Relaxed structures: NiAgB2F8

In NiAgB2F8, every F atom was replaced by Cl or Br. Each began in the structure of NiAgB2F8, and the atoms and the lattice relaxed within its symmetry.

NiAgB2F8 (P-3m1), spin-polarized, unstable to distortion according to a learned potential, relaxed in PBEsol (VASP):
{"group": "P-3m1", "cell": {"a": 5.11, "c": 6.984}, "sites": [["Ag", "1a", 0, 0, 0], ["B", "2d", "1/3", "2/3", 0.2246], ["F", "2d", "1/3", "2/3", 0.0254], ["F", "6i", 0.1823, 0.3647, 0.2933], ["Ni", "1b", 0, 0, 0.5]]}

NiAgB2Cl8 (P-3m1), spin-polarized, unstable to distortion according to a learned potential, relaxed in PBEsol (VASP):
{"group": "P-3m1", "cell": {"a": 6.329, "c": 7.308}, "sites": [["Ag", "1a", 0, 0, 0], ["B", "2d", "1/3", "2/3", 0.1984], ["Cl", "2d", "1/3", "2/3", 0.9541], ["Cl", "6i", 0.1705, 0.341, 0.283], ["Ni", "1b", 0, 0, 0.5]]}

NiAgB2Br8 (P-3m1), spin-polarized, unstable to distortion according to a learned potential, relaxed in PBEsol (VASP):
{"group": "P-3m1", "cell": {"a": 6.805, "c": 7.595}, "sites": [["Ag", "1a", 0, 0, 0], ["B", "2d", "1/3", "2/3", 0.1928], ["Br", "2d", "1/3", "2/3", 0.9374], ["Br", "6i", 0.1671, 0.3341, 0.2791], ["Ni", "1b", 0, 0, 0.5]]}
